W3Fe (R-3m)

This crystal was built from W3Mn (R-3m; itself made from W by substitution) by replacing Mn by Fe.

How was it computed?
The geometry is from LDA (GPAW, 550 eV cutoff) under symmetry constraints. Single-point runs followed with r2SCAN (VASP). Values from the machine-learned potential PET-OMat-S and PBE (VASP) follow a separate relaxation.

Computing times, on virtual CPUs of a shared server
Method | k-points | One run
LDA (GPAW) | 14×14×14 | 13 min on 8 CPUs
PBE (VASP) | 14×14×14 | not given
r2SCAN (VASP) | 14×14×14 | not given
PET-OMat-S | n/a | under 1 s on 1 CPU
One run is the wall time to compute the 4-atom cell from scratch, at fixed geometry with those k-points, plus any analysis of its bands, orbitals and charges, which differs between methods.

The density of states is a broadened average over interpolated bands, and can be 20% or more from the value at the Fermi level itself. The Fermi velocity is from interpolated bands, which at times puts it 10 to 20% too low. Bulk W3Fe was computed with parallel spins. At its relaxed geometry under LDA, one antiparallel start ends about 50 meV per magnetic atom higher, and no other order was tried.

Where are the atoms?
{"space_group": "R-3m (No. 166, hexagonal axes)", "abc_angstrom": [8.656, 8.656, 2.643], "angles": [90, 90, 120], "sites": [["Fe", "3a", 0, 0, 0], ["W", "9e", 0, 0.5, 0]]}

What does the calculation predict?
Property | LDA | PET-OMat-S | r2SCAN | PBE
Formation energy (eV/atom) | 0.141 | 0.157 | n/a | 0.135
Spin moment per atom (μB) | 0.49 | n/a | 0.63 | 0.58
Volume per atom (Å³) | 14.29 | 15.18 | n/a | 15.02
Bulk modulus (GPa) | n/a | 280 | n/a | n/a
Density of states at E_F (states/eV per atom) | 0.85 | n/a | 0.57 | 0.75
Mean Fermi velocity (10⁵ m/s) | 4.5 | n/a | 5.4 | 4.6

It has no band gap in LDA, and the states at the Fermi level are mainly Fe d and W d.

What is known of its stability?
At 0 K, PET-OMat-S finds no imaginary vibration in a supercell of 64 atoms. In LDA it is unstable against its elements.